Relaxed structures: Ag7Cu3

One point defect at a time was put into Ag7Cu3: Cu vacancy (6-fold site); Cu vacancy (12-fold site). The perfect cell has 40 atoms. Its lattice was held, and the atoms relaxed.

Ag7Cu3 (R-3m), relaxed in r2SCAN:
{"group": "R-3m", "cell": {"a": 2.839, "c": 67.342}, "sites": [["Ag", "3b", 0, 0, 0.5], ["Ag", "6c", 0, 0, 0.0952], ["Ag", "6c", 0, 0, 0.2024], ["Ag", "6c", 0, 0, 0.3927], ["Cu", "3a", 0, 0, 0], ["Cu", "6c", 0, 0, 0.3057]]}

Ag7Cu3 (R-3m), relaxed in PBEsol:
{"group": "R-3m", "cell": {"a": 2.81, "c": 66.686}, "sites": [["Ag", "3b", 0, 0, 0.5], ["Ag", "6c", 0, 0, 0.0955], ["Ag", "6c", 0, 0, 0.2022], ["Ag", "6c", 0, 0, 0.3932], ["Cu", "3a", 0, 0, 0], ["Cu", "6c", 0, 0, 0.3053]]}

Ag7Cu3 (R-3m), relaxed in r2SCAN+D3(BJ)-ATM:
{"group": "R-3m", "cell": {"a": 2.827, "c": 67.077}, "sites": [["Ag", "3b", 0, 0, 0.5], ["Ag", "6c", 0, 0, 0.0953], ["Ag", "6c", 0, 0, 0.2023], ["Ag", "6c", 0, 0, 0.3928], ["Cu", "3a", 0, 0, 0], ["Cu", "6c", 0, 0, 0.3056]]}

A neutral Cu vacancy (6-fold site) in Ag7Cu3 (R-3m), 40-atom cell, relaxed in r2SCAN:
{"group": "R-3m", "cell": {"a": 5.677, "c": 67.342}, "sites": [["Ag", "3b", 0, 0, 0.5], ["Ag", "6c", 0, 0, 0.0947], ["Ag", "6c", 0, 0, 0.2029], ["Ag", "6c", 0, 0, 0.3902], ["Ag", "9d", 0, 0.5, 0.5], ["Ag", "18h", 0.0004, 0.5002, 0.2028], ["Ag", "18h", 0.0006, 0.5003, 0.608], ["Ag", "18h", 0.0012, 0.5006, 0.0943], ["Cu", "6c", 0, 0, 0.3063], ["Cu", "9e", 0, 0.5, 0], ["Cu", "18h", 0.0283, 0.5142, 0.6927]]}

A neutral Cu vacancy (6-fold site) in Ag7Cu3 (R-3m), 40-atom cell, relaxed in PBEsol:
{"group": "R-3m", "cell": {"a": 5.619, "c": 66.686}, "sites": [["Ag", "3b", 0, 0, 0.5], ["Ag", "6c", 0, 0, 0.0951], ["Ag", "6c", 0, 0, 0.2027], ["Ag", "6c", 0, 0, 0.3911], ["Ag", "9d", 0, 0.5, 0.5], ["Ag", "18h", 0.0003, 0.5002, 0.2026], ["Ag", "18h", 0.0006, 0.5003, 0.6075], ["Ag", "18h", 0.0011, 0.5005, 0.0947], ["Cu", "6c", 0, 0, 0.3058], ["Cu", "9e", 0, 0.5, 0], ["Cu", "18h", 0.0239, 0.512, 0.6932]]}

A neutral Cu vacancy (6-fold site) in Ag7Cu3 (R-3m), 40-atom cell, relaxed in r2SCAN+D3(BJ)-ATM:
{"group": "R-3m", "cell": {"a": 5.653, "c": 67.077}, "sites": [["Ag", "3b", 0, 0, 0.5], ["Ag", "6c", 0, 0, 0.0948], ["Ag", "6c", 0, 0, 0.2028], ["Ag", "6c", 0, 0, 0.3903], ["Ag", "9d", 0, 0.5, 0.5], ["Ag", "18h", 0.0004, 0.5002, 0.2027], ["Ag", "18h", 0.0007, 0.5003, 0.6079], ["Ag", "18h", 0.0012, 0.5006, 0.0944], ["Cu", "6c", 0, 0, 0.3062], ["Cu", "9e", 0, 0.5, 0], ["Cu", "18h", 0.0278, 0.5139, 0.6927]]}

A neutral Cu vacancy (12-fold site) in Ag7Cu3 (R-3m), 40-atom cell, relaxed in r2SCAN:
{"group": "R3m", "cell": {"a": 5.677, "c": 67.342}, "sites": [["Ag", "3a", 0, 0, 0.0948], ["Ag", "3a", 0, 0, 0.2028], ["Ag", "3a", 0, 0, 0.3925], ["Ag", "3a", 0, 0, 0.5002], ["Ag", "3a", 0, 0, 0.6076], ["Ag", "3a", 0, 0, 0.7976], ["Ag", "3a", 0, 0, 0.9054], ["Ag", "9b", 0, 0.5, 0.7976], ["Ag", "9b", 0.0002, 0.5001, 0.5002], ["Ag", "9b", 0.0008, 0.5004, 0.3921], ["Ag", "9b", 0.0008, 0.5004, 0.9055], ["Ag", "9b", 0.1667, 0.3334, 0.5362], ["Ag", "9b", 0.1668, 0.3336, 0.4283], ["Ag", "9b", 0.1679, 0.3358, 0.9417], ["Cu", "3a", 0, 0, 0.6928], ["Cu", "3a", 0, 0, 0.9994], ["Cu", "9b", 0.0067, 0.5034, 0.3059], ["Cu", "9b", 0.0199, 0.51, 0.9991], ["Cu", "9b", 0.1669, 0.3339, 0.0271]]}

A neutral Cu vacancy (12-fold site) in Ag7Cu3 (R-3m), 40-atom cell, relaxed in PBEsol:
{"group": "R3m", "cell": {"a": 5.619, "c": 66.686}, "sites": [["Ag", "3a", 0, 0, 0.0949], ["Ag", "3a", 0, 0, 0.2022], ["Ag", "3a", 0, 0, 0.3928], ["Ag", "3a", 0, 0, 0.4998], ["Ag", "3a", 0, 0, 0.607], ["Ag", "3a", 0, 0, 0.7974], ["Ag", "3a", 0, 0, 0.9048], ["Ag", "9b", 0.0001, 0.5, 0.7973], ["Ag", "9b", 0.0003, 0.5001, 0.9047], ["Ag", "9b", 0.0025, 0.5013, 0.3922], ["Ag", "9b", 0.1667, 0.3334, 0.5356], ["Ag", "9b", 0.1667, 0.3335, 0.8331], ["Ag", "9b", 0.167, 0.3341, 0.9408], ["Ag", "9b", 0.167, 0.3341, 0.4282], ["Cu", "3a", 0, 0, 0.0005], ["Cu", "3a", 0, 0, 0.3066], ["Cu", "9b", 0.0017, 0.5009, 0.3058], ["Cu", "9b", 0.1687, 0.3373, 0.0278], ["Cu", "9b", 0.1752, 0.3503, 0.3342]]}

A neutral Cu vacancy (12-fold site) in Ag7Cu3 (R-3m), 40-atom cell, relaxed in r2SCAN+D3(BJ)-ATM:
{"group": "R3m", "cell": {"a": 5.653, "c": 67.077}, "sites": [["Ag", "3a", 0, 0, 0.0949], ["Ag", "3a", 0, 0, 0.2027], ["Ag", "3a", 0, 0, 0.3926], ["Ag", "3a", 0, 0, 0.5002], ["Ag", "3a", 0, 0, 0.6075], ["Ag", "3a", 0, 0, 0.7977], ["Ag", "3a", 0, 0, 0.9054], ["Ag", "9b", 0, 0.5, 0.7976], ["Ag", "9b", 0.0002, 0.5001, 0.5002], ["Ag", "9b", 0.0009, 0.5004, 0.9054], ["Ag", "9b", 0.0009, 0.5004, 0.3922], ["Ag", "9b", 0.1667, 0.3334, 0.5362], ["Ag", "9b", 0.1668, 0.3337, 0.4284], ["Ag", "9b", 0.168, 0.336, 0.9417], ["Cu", "3a", 0, 0, 0.6929], ["Cu", "3a", 0, 0, 0.9994], ["Cu", "9b", 0.0066, 0.5033, 0.3058], ["Cu", "9b", 0.0202, 0.5101, 0.9991], ["Cu", "9b", 0.167, 0.3341, 0.0272]]}
